Relaxed structures: Nb4VC2N3

Biaxial strain was applied to Nb4VC2N3 in the (001) plane. Positive strain is tensile. Indices refer to the conventional cell of the ordered crystal (Cm). The atoms and the rest of the lattice relaxed, so that the only stress is the imposed one.

Nb4VC2N3 (Cm), -1% biaxial strain in the (001) plane, relaxed in PBEsol (VASP):
{"group": "Cm", "cell": {"a": 10.137, "b": 3.055, "c": 7.565, "beta": 119.18}, "sites": [["C", "2a", 0.2014, 0, 0.803], ["C", "2a", 0.4021, 0, 0.6033], ["N", "2a", 0.0989, 0.5, 0.3874], ["N", "2a", 0.3087, 0.5, 0.1963], ["N", "2a", 0.4946, 0.5, 0.0097], ["Nb", "2a", 0.0003, 0, 0.5016], ["Nb", "2a", 0.1031, 0.5, 0.9018], ["Nb", "2a", 0.2067, 0, 0.3013], ["Nb", "2a", 0.3038, 0.5, 0.7072], ["V", "2a", 0.3804, 0, 0.0884]]}

Nb4VC2N3 (Cm), -2% biaxial strain in the (001) plane, relaxed in PBEsol (VASP):
{"group": "Cm", "cell": {"a": 10.035, "b": 3.024, "c": 7.607, "beta": 119.01}, "sites": [["C", "2a", 0.2008, 0, 0.8031], ["C", "2a", 0.4021, 0, 0.6033], ["N", "2a", 0.099, 0.5, 0.388], ["N", "2a", 0.3092, 0.5, 0.1965], ["N", "2a", 0.4942, 0.5, 0.0104], ["Nb", "2a", 0.0013, 0, 0.5021], ["Nb", "2a", 0.1028, 0.5, 0.9031], ["Nb", "2a", 0.2067, 0, 0.3014], ["Nb", "2a", 0.303, 0.5, 0.7065], ["V", "2a", 0.3809, 0, 0.0857]]}

Nb4VC2N3 (Cm), -3% biaxial strain in the (001) plane, relaxed in PBEsol (VASP):
{"group": "Cm", "cell": {"a": 9.933, "b": 2.993, "c": 7.66, "beta": 118.92}, "sites": [["C", "2a", 0.2003, 0, 0.8032], ["C", "2a", 0.402, 0, 0.6034], ["N", "2a", 0.0991, 0.5, 0.3884], ["N", "2a", 0.3096, 0.5, 0.1964], ["N", "2a", 0.494, 0.5, 0.0111], ["Nb", "2a", 0.0018, 0, 0.5023], ["Nb", "2a", 0.1025, 0.5, 0.904], ["Nb", "2a", 0.207, 0, 0.3018], ["Nb", "2a", 0.3026, 0.5, 0.7059], ["V", "2a", 0.3811, 0, 0.0835]]}

Nb4VC2N3 (Cm), -3% biaxial strain in the (001) plane, other dimensions held, relaxed in PBEsol (VASP):
{"group": "Cm", "cell": {"a": 9.933, "b": 2.993, "c": 7.471, "beta": 118.59}, "sites": [["C", "2a", 0.2002, 0, 0.8036], ["C", "2a", 0.4026, 0, 0.6037], ["N", "2a", 0.0985, 0.5, 0.3869], ["N", "2a", 0.3099, 0.5, 0.1967], ["N", "2a", 0.4934, 0.5, 0.0112], ["Nb", "2a", 0.002, 0, 0.5016], ["Nb", "2a", 0.1019, 0.5, 0.9048], ["Nb", "2a", 0.2073, 0, 0.3014], ["Nb", "2a", 0.3021, 0.5, 0.7052], ["V", "2a", 0.382, 0, 0.0848]]}
